Relaxed structures: Zr3SeS5

Biaxial strain was applied to Zr3SeS5 in the (0001) plane. Positive strain is tensile. The atoms and the rest of the lattice relaxed, so that the only stress is the imposed one.

Zr3SeS5 (R3), relaxed in HSE06+D3 (VASP):
{"group": "R3", "cell": {"a": 6.369, "c": 18.221}, "sites": [["S", "3a", 0, 0, 0.0775], ["S", "3a", 0, 0, 0.7441], ["S", "9b", 0.0029, 0.336, 0.9206], ["Se", "3a", 0, 0, 0.4207], ["Zr", "9b", 0.0032, 0.6698, 0.6653]]}

Zr3SeS5 (R3), relaxed in LDA (CP2K):
{"group": "R3", "cell": {"a": 6.242, "c": 17.166}, "sites": [["S", "3a", 0, 0, 0.2501], ["S", "3a", 0, 0, 0.9168], ["S", "9b", 0.0004, 0.3309, 0.7517], ["Se", "3a", 0, 0, 0.5736], ["Zr", "9b", 0.0033, 0.67, 0.0015]]}

Zr3SeS5 (R3), -1% biaxial strain in the (0001) plane, relaxed in HSE06+D3 (VASP):
{"group": "R3", "cell": {"a": 6.306, "c": 18.287}, "sites": [["S", "3a", 0, 0, 0.2552], ["S", "3a", 0, 0, 0.9219], ["S", "9b", 0.0002, 0.3309, 0.7467], ["Se", "3a", 0, 0, 0.5787], ["Zr", "9b", 0, 0.6637, 0.668]]}

Zr3SeS5 (R3), -1% biaxial strain in the (0001) plane, relaxed in rVV10 (our DFT code):
{"group": "R3", "cell": {"a": 6.381, "c": 17.824}, "sites": [["S", "3a", 0, 0, 0.0814], ["S", "3a", 0, 0, 0.7481], ["S", "9b", 0.0031, 0.336, 0.9166], ["Se", "3a", 0, 0, 0.4251], ["Zr", "9b", 0.0032, 0.6699, 0.6651]]}

Zr3SeS5 (R3), -1% biaxial strain in the (0001) plane, relaxed in r2SCAN+D3(BJ) (our DFT code):
{"group": "R3", "cell": {"a": 6.326, "c": 17.84}, "sites": [["S", "3a", 0, 0, 0.0803], ["S", "3a", 0, 0, 0.747], ["S", "9b", 0.0029, 0.3358, 0.9178], ["Se", "3a", 0, 0, 0.4234], ["Zr", "9b", 0, 0.6636, 0.3319]]}

Zr3SeS5 (R3), -1% biaxial strain in the (0001) plane, relaxed in LDA (CP2K):
{"group": "R3", "cell": {"a": 6.18, "c": 17.234}, "sites": [["S", "3a", 0, 0, 0.0838], ["S", "3a", 0, 0, 0.7505], ["S", "9b", 0.0026, 0.3356, 0.9143], ["Se", "3a", 0, 0, 0.427], ["Zr", "9b", 0, 0.6636, 0.3319]]}

Zr3SeS5 (R3), -0.5% biaxial strain in the (0001) plane, relaxed in HSE06+D3 (VASP):
{"group": "R3", "cell": {"a": 6.337, "c": 18.255}, "sites": [["S", "3a", 0, 0, 0.0778], ["S", "3a", 0, 0, 0.7445], ["S", "9b", 0.0028, 0.3359, 0.9203], ["Se", "3a", 0, 0, 0.421], ["Zr", "9b", 0.0031, 0.6697, 0.6653]]}

Zr3SeS5 (R3), -0.5% biaxial strain in the (0001) plane, relaxed in rVV10 (our DFT code):
{"group": "R3", "cell": {"a": 6.413, "c": 17.78}, "sites": [["S", "3a", 0, 0, 0.0812], ["S", "3a", 0, 0, 0.7478], ["S", "9b", 0.0032, 0.3361, 0.9169], ["Se", "3a", 0, 0, 0.4249], ["Zr", "9b", 0.0033, 0.67, 0.6651]]}

Zr3SeS5 (R3), -0.5% biaxial strain in the (0001) plane, relaxed in r2SCAN+D3(BJ) (our DFT code):
{"group": "R3", "cell": {"a": 6.358, "c": 17.802}, "sites": [["S", "3a", 0, 0, 0.2533], ["S", "3a", 0, 0, 0.92], ["S", "9b", 0.0004, 0.3307, 0.7485], ["Se", "3a", 0, 0, 0.5769], ["Zr", "9b", 0.0031, 0.6698, 0.0014]]}

Zr3SeS5 (R3), -0.5% biaxial strain in the (0001) plane, relaxed in LDA (CP2K):
{"group": "R3", "cell": {"a": 6.211, "c": 17.2}, "sites": [["S", "3a", 0, 0, 0.0835], ["S", "3a", 0, 0, 0.7502], ["S", "9b", 0.0027, 0.3357, 0.9147], ["Se", "3a", 0, 0, 0.4267], ["Zr", "9b", 0, 0.6635, 0.3319]]}

Zr3SeS5 (R3), +0.5% biaxial strain in the (0001) plane, relaxed in HSE06+D3 (VASP):
{"group": "R3", "cell": {"a": 6.401, "c": 18.185}, "sites": [["S", "3a", 0, 0, 0.2562], ["S", "3a", 0, 0, 0.9228], ["S", "9b", 0.0002, 0.3306, 0.7457], ["Se", "3a", 0, 0, 0.5796], ["Zr", "9b", 0, 0.6634, 0.6681]]}

Zr3SeS5 (R3), +0.5% biaxial strain in the (0001) plane, relaxed in rVV10 (our DFT code):
{"group": "R3", "cell": {"a": 6.478, "c": 17.689}, "sites": [["S", "3a", 0, 0, 0.2527], ["S", "3a", 0, 0, 0.9194], ["S", "9b", 0.0004, 0.3303, 0.7492], ["Se", "3a", 0, 0, 0.5756], ["Zr", "9b", 0, 0.6632, 0.6682]]}

Zr3SeS5 (R3), +0.5% biaxial strain in the (0001) plane, relaxed in r2SCAN+D3(BJ) (our DFT code):
{"group": "R3", "cell": {"a": 6.422, "c": 17.722}, "sites": [["S", "3a", 0, 0, 0.0794], ["S", "3a", 0, 0, 0.7461], ["S", "9b", 0.0031, 0.3361, 0.9187], ["Se", "3a", 0, 0, 0.4225], ["Zr", "9b", 0.0033, 0.67, 0.6652]]}

Zr3SeS5 (R3), +0.5% biaxial strain in the (0001) plane, relaxed in LDA (CP2K):
{"group": "R3", "cell": {"a": 6.273, "c": 17.13}, "sites": [["S", "3a", 0, 0, 0.2504], ["S", "3a", 0, 0, 0.9171], ["S", "9b", 0.0004, 0.3308, 0.7514], ["Se", "3a", 0, 0, 0.5739], ["Zr", "9b", 0.0034, 0.6701, 0.0015]]}

Zr3SeS5 (R3), +1% biaxial strain in the (0001) plane, relaxed in HSE06+D3 (VASP):
{"group": "R3", "cell": {"a": 6.433, "c": 18.148}, "sites": [["S", "3a", 0, 0, 0.0768], ["S", "3a", 0, 0, 0.7435], ["S", "9b", 0.0031, 0.3362, 0.9212], ["Se", "3a", 0, 0, 0.4201], ["Zr", "9b", 0.0034, 0.67, 0.6653]]}

Zr3SeS5 (R3), +1% biaxial strain in the (0001) plane, relaxed in rVV10 (our DFT code):
{"group": "R3", "cell": {"a": 6.51, "c": 17.641}, "sites": [["S", "3a", 0, 0, 0.253], ["S", "3a", 0, 0, 0.9197], ["S", "9b", 0.0004, 0.3302, 0.7489], ["Se", "3a", 0, 0, 0.5758], ["Zr", "9b", 0, 0.6631, 0.6683]]}

Zr3SeS5 (R3), +1% biaxial strain in the (0001) plane, relaxed in r2SCAN+D3(BJ) (our DFT code):
{"group": "R3", "cell": {"a": 6.454, "c": 17.681}, "sites": [["S", "3a", 0, 0, 0.2542], ["S", "3a", 0, 0, 0.5875], ["S", "9b", 0.0004, 0.3305, 0.081], ["Se", "3a", 0, 0, 0.9111], ["Zr", "9b", 0, 0.6632, 0.0015]]}

Zr3SeS5 (R3), +1% biaxial strain in the (0001) plane, relaxed in LDA (CP2K):
{"group": "R3", "cell": {"a": 6.305, "c": 17.093}, "sites": [["S", "3a", 0, 0, 0.0826], ["S", "3a", 0, 0, 0.7492], ["S", "9b", 0.003, 0.336, 0.9156], ["Se", "3a", 0, 0, 0.4258], ["Zr", "9b", 0, 0.6632, 0.3318]]}

Zr3SeS5 (R3), +1% biaxial strain in the (0001) plane, other dimensions held, relaxed in HSE06+D3 (VASP):
{"group": "R3", "cell": {"a": 6.433, "c": 18.221}, "sites": [["S", "3a", 0, 0, 0.0766], ["S", "3a", 0, 0, 0.7432], ["S", "9b", 0.0031, 0.3362, 0.9215], ["Se", "3a", 0, 0, 0.4198], ["Zr", "9b", 0.0034, 0.67, 0.6653]]}

Zr3SeS5 (R3), +1% biaxial strain in the (0001) plane, other dimensions held, relaxed in rVV10 (our DFT code):
{"group": "R3", "cell": {"a": 6.51, "c": 17.736}, "sites": [["S", "3a", 0, 0, 0.2534], ["S", "3a", 0, 0, 0.9201], ["S", "9b", 0.0004, 0.3302, 0.7485], ["Se", "3a", 0, 0, 0.5762], ["Zr", "9b", 0, 0.6631, 0.6683]]}

Zr3SeS5 (R3), +1% biaxial strain in the (0001) plane, other dimensions held, relaxed in r2SCAN+D3(BJ) (our DFT code):
{"group": "R3", "cell": {"a": 6.454, "c": 17.757}, "sites": [["S", "3a", 0, 0, 0.2545], ["S", "3a", 0, 0, 0.5878], ["S", "9b", 0.0003, 0.3305, 0.0807], ["Se", "3a", 0, 0, 0.9113], ["Zr", "9b", 0, 0.6633, 0.0014]]}

Zr3SeS5 (R3), +1% biaxial strain in the (0001) plane, other dimensions held, relaxed in LDA (CP2K):
{"group": "R3", "cell": {"a": 6.305, "c": 17.166}, "sites": [["S", "3a", 0, 0, 0.0822], ["S", "3a", 0, 0, 0.7489], ["S", "9b", 0.003, 0.336, 0.9159], ["Se", "3a", 0, 0, 0.4256], ["Zr", "9b", 0, 0.6632, 0.3318]]}
